Relaxed structures: InAl8

One point defect at a time was put into InAl8: In-on-Al antisite (next to 10 Al and 2 In); Al vacancy (next to 11 Al and 1 In); In-on-Al antisite (next to 11 Al and 1 In). The perfect cell has 27 atoms. Its lattice was held, and the atoms relaxed.

InAl8 (I4/mmm), relaxed in vdW-DF2 (VASP):
{"group": "I4/mmm", "cell": {"a": 9.139, "c": 4.098}, "sites": [["Al", "8h", 0.1771, 0.1771, 0.5], ["Al", "8i", 0, 0.3415, 0], ["In", "2a", 0, 0, 0]]}

InAl8 (I4/mmm), relaxed in r2SCAN+SOC (our DFT code):
{"group": "I4/mmm", "cell": {"a": 8.739, "c": 4.008}, "sites": [["Al", "8h", 0.1734, 0.1734, 0.5], ["Al", "8i", 0, 0.3391, 0], ["In", "2a", 0, 0, 0]]}

A neutral In-on-Al antisite (next to 10 Al and 2 In) in InAl8 (I4/mmm), 27-atom cell, relaxed in r2SCAN (our DFT code):
{"group": "Fmm2", "cell": {"a": 12.019, "b": 12.369, "c": 12.369}, "sites": [["Al", "4a", 0, 0, 0.3263], ["Al", "8c", 0, 0.1697, 0.1693], ["Al", "8c", 0, 0.1734, 0.8336], ["Al", "8c", 0, 0.1748, 0.4973], ["Al", "8d", 0.1668, 0, 0.1734], ["Al", "8d", 0.1702, 0, 0.8298], ["Al", "16e", 0.1667, 0.1737, 0.9999], ["Al", "16e", 0.1668, 0.1695, 0.3303], ["Al", "16e", 0.1693, 0.1722, 0.6696], ["In", "4a", 0, 0, 0.6727], ["In", "4a", 0, 0, 0.9999], ["In", "8d", 0.1691, 0, 0.4975]]}

A neutral In-on-Al antisite (next to 10 Al and 2 In) in InAl8 (I4/mmm), 27-atom cell, relaxed in PBEsol (our DFT code):
{"group": "Fmm2", "cell": {"a": 12.02, "b": 12.451, "c": 12.451}, "sites": [["Al", "4a", 0, 0, 0.3265], ["Al", "8c", 0, 0.1697, 0.1692], ["Al", "8c", 0, 0.1732, 0.8336], ["Al", "8c", 0, 0.1744, 0.4974], ["Al", "8d", 0.1671, 0, 0.173], ["Al", "8d", 0.1699, 0, 0.8301], ["Al", "16e", 0.1667, 0.1734, 0.9999], ["Al", "16e", 0.1669, 0.1693, 0.3304], ["Al", "16e", 0.169, 0.172, 0.6696], ["In", "4a", 0, 0, 0.6725], ["In", "4a", 0, 0, 0.9998], ["In", "8d", 0.1688, 0, 0.4976]]}

A neutral In-on-Al antisite (next to 10 Al and 2 In) in InAl8 (I4/mmm), 27-atom cell, relaxed in vdW-DF2 (VASP):
{"group": "Fmm2", "cell": {"a": 12.295, "b": 12.925, "c": 12.925}, "sites": [["Al", "4a", 0, 0, 0.322], ["Al", "8c", 0, 0.1708, 0.1693], ["Al", "8c", 0, 0.1767, 0.8328], ["Al", "8c", 0, 0.1777, 0.4964], ["Al", "8d", 0.1676, 0, 0.1766], ["Al", "8d", 0.1723, 0, 0.8287], ["Al", "16e", 0.1666, 0.1772, 0.9995], ["Al", "16e", 0.1669, 0.1698, 0.3293], ["Al", "16e", 0.1697, 0.1743, 0.6713], ["In", "4a", 0, 0, 0.6754], ["In", "4a", 0, 0, 0.9987], ["In", "8d", 0.1693, 0, 0.498]]}

A neutral In-on-Al antisite (next to 10 Al and 2 In) in InAl8 (I4/mmm), 27-atom cell, relaxed in r2SCAN+SOC (our DFT code):
{"group": "Fmm2", "cell": {"a": 12.025, "b": 12.359, "c": 12.359}, "sites": [["Al", "4a", 0, 0, 0.3265], ["Al", "8c", 0, 0.1697, 0.1693], ["Al", "8c", 0, 0.1734, 0.8336], ["Al", "8c", 0, 0.1747, 0.4974], ["Al", "8d", 0.1667, 0, 0.1733], ["Al", "8d", 0.1702, 0, 0.8299], ["Al", "16e", 0.1666, 0.1736, 0.9999], ["Al", "16e", 0.1668, 0.1694, 0.3303], ["Al", "16e", 0.1693, 0.1721, 0.6696], ["In", "4a", 0, 0, 0.6727], ["In", "4a", 0, 0, 0.9997], ["In", "8d", 0.1691, 0, 0.4976]]}

A neutral Al vacancy (next to 11 Al and 1 In) in InAl8 (I4/mmm), 27-atom cell, relaxed in r2SCAN (our DFT code):
{"group": "Imm2", "cell": {"a": 8.746, "b": 12.019, "c": 8.746}, "sites": [["Al", "2a", 0, 0, 0.3404], ["Al", "4c", 0.1608, 0.5, 0.5], ["Al", "4c", 0.1763, 0.5, 0.8268], ["Al", "4c", 0.1792, 0.5, 0.176], ["Al", "4d", 0, 0.3316, 0.3408], ["Al", "4d", 0, 0.3325, 0.6614], ["Al", "8e", 0.1577, 0.1617, 0.5061], ["Al", "8e", 0.168, 0.1633, 0.1706], ["Al", "8e", 0.1782, 0.1719, 0.8276], ["In", "2a", 0, 0, 0.9683], ["In", "4d", 0, 0.3357, 0.0017]]}

A neutral Al vacancy (next to 11 Al and 1 In) in InAl8 (I4/mmm), 27-atom cell, relaxed in PBEsol (our DFT code):
{"group": "Imm2", "cell": {"a": 8.804, "b": 12.02, "c": 8.804}, "sites": [["Al", "2a", 0, 0, 0.3383], ["Al", "4c", 0.161, 0.5, 0.5004], ["Al", "4c", 0.1766, 0.5, 0.8264], ["Al", "4c", 0.1788, 0.5, 0.1779], ["Al", "4d", 0, 0.3307, 0.3415], ["Al", "4d", 0, 0.3323, 0.6621], ["Al", "8e", 0.1574, 0.1598, 0.508], ["Al", "8e", 0.1665, 0.1624, 0.1687], ["Al", "8e", 0.1795, 0.1736, 0.8283], ["In", "2a", 0, 0, 0.9602], ["In", "4d", 0, 0.3367, 0.0018]]}

A neutral Al vacancy (next to 11 Al and 1 In) in InAl8 (I4/mmm), 27-atom cell, relaxed in vdW-DF2 (VASP):
{"group": "Imm2", "cell": {"a": 9.139, "b": 12.295, "c": 9.139}, "sites": [["Al", "2a", 0, 0, 0.3454], ["Al", "4c", 0.1564, 0.5, 0.5103], ["Al", "4c", 0.176, 0.5, 0.1977], ["Al", "4c", 0.2009, 0.5, 0.8142], ["Al", "4d", 0, 0.3287, 0.3528], ["Al", "4d", 0, 0.329, 0.6669], ["Al", "8e", 0.1535, 0.1589, 0.152], ["Al", "8e", 0.1541, 0.1543, 0.5242], ["Al", "8e", 0.2056, 0.1865, 0.8319], ["In", "2a", 0, 0, 0.8945], ["In", "4d", 0, 0.3501, 0.9914]]}

A neutral Al vacancy (next to 11 Al and 1 In) in InAl8 (I4/mmm), 27-atom cell, relaxed in r2SCAN+SOC (our DFT code):
{"group": "Imm2", "cell": {"a": 8.739, "b": 12.025, "c": 8.739}, "sites": [["Al", "2a", 0, 0, 0.3401], ["Al", "4c", 0.1608, 0.5, 0.4998], ["Al", "4c", 0.1761, 0.5, 0.8268], ["Al", "4c", 0.1794, 0.5, 0.1756], ["Al", "4d", 0, 0.3317, 0.3408], ["Al", "4d", 0, 0.3325, 0.6614], ["Al", "8e", 0.1578, 0.1619, 0.5059], ["Al", "8e", 0.1682, 0.1635, 0.1707], ["Al", "8e", 0.1779, 0.1718, 0.8277], ["In", "2a", 0, 0, 0.9692], ["In", "4d", 0, 0.3357, 0.0018]]}

A neutral In-on-Al antisite (next to 11 Al and 1 In) in InAl8 (I4/mmm), 27-atom cell, relaxed in r2SCAN (our DFT code):
{"group": "Imm2", "cell": {"a": 8.746, "b": 12.019, "c": 8.746}, "sites": [["Al", "2a", 0, 0, 0.333], ["Al", "4c", 0.16, 0.5, 0.5015], ["Al", "4c", 0.1643, 0.5, 0.1754], ["Al", "4c", 0.174, 0.5, 0.8271], ["Al", "4d", 0, 0.3322, 0.6613], ["Al", "4d", 0, 0.333, 0.3392], ["Al", "8e", 0.1636, 0.1698, 0.4962], ["Al", "8e", 0.1739, 0.1667, 0.1724], ["Al", "8e", 0.1796, 0.1682, 0.8298], ["In", "2a", 0, 0, 0.0046], ["In", "2a", 0, 0, 0.663], ["In", "4d", 0, 0.3323, 0.9983]]}

A neutral In-on-Al antisite (next to 11 Al and 1 In) in InAl8 (I4/mmm), 27-atom cell, relaxed in PBEsol (our DFT code):
{"group": "Imm2", "cell": {"a": 8.804, "b": 12.02, "c": 8.804}, "sites": [["Al", "2a", 0, 0, 0.3331], ["Al", "4c", 0.16, 0.5, 0.5019], ["Al", "4c", 0.1641, 0.5, 0.1748], ["Al", "4c", 0.1738, 0.5, 0.8276], ["Al", "4d", 0, 0.3317, 0.6615], ["Al", "4d", 0, 0.3328, 0.3389], ["Al", "8e", 0.1637, 0.1693, 0.4965], ["Al", "8e", 0.1736, 0.1667, 0.1719], ["Al", "8e", 0.1794, 0.168, 0.83], ["In", "2a", 0, 0, 0.0045], ["In", "2a", 0, 0, 0.6636], ["In", "4d", 0, 0.3321, 0.9979]]}

A neutral In-on-Al antisite (next to 11 Al and 1 In) in InAl8 (I4/mmm), 27-atom cell, relaxed in vdW-DF2 (VASP):
{"group": "Imm2", "cell": {"a": 9.139, "b": 12.295, "c": 9.139}, "sites": [["Al", "2a", 0, 0, 0.3366], ["Al", "4c", 0.1543, 0.5, 0.5119], ["Al", "4c", 0.1573, 0.5, 0.1773], ["Al", "4c", 0.1886, 0.5, 0.835], ["Al", "4d", 0, 0.3296, 0.6598], ["Al", "4d", 0, 0.3334, 0.3371], ["Al", "8e", 0.1582, 0.1706, 0.4943], ["Al", "8e", 0.1793, 0.1667, 0.1694], ["Al", "8e", 0.1961, 0.1659, 0.8278], ["In", "2a", 0, 0, 0.0085], ["In", "2a", 0, 0, 0.6723], ["In", "4d", 0, 0.328, 0.9872]]}

A neutral In-on-Al antisite (next to 11 Al and 1 In) in InAl8 (I4/mmm), 27-atom cell, relaxed in r2SCAN+SOC (our DFT code):
{"group": "Imm2", "cell": {"a": 8.739, "b": 12.025, "c": 8.739}, "sites": [["Al", "2a", 0, 0, 0.333], ["Al", "4c", 0.1602, 0.5, 0.5015], ["Al", "4c", 0.1645, 0.5, 0.1751], ["Al", "4c", 0.1738, 0.5, 0.8275], ["Al", "4d", 0, 0.3323, 0.6614], ["Al", "4d", 0, 0.333, 0.3391], ["Al", "8e", 0.1636, 0.1698, 0.4963], ["Al", "8e", 0.1737, 0.1666, 0.1724], ["Al", "8e", 0.1792, 0.1683, 0.8297], ["In", "2a", 0, 0, 0.0044], ["In", "2a", 0, 0, 0.6627], ["In", "4d", 0, 0.3322, 0.9985]]}
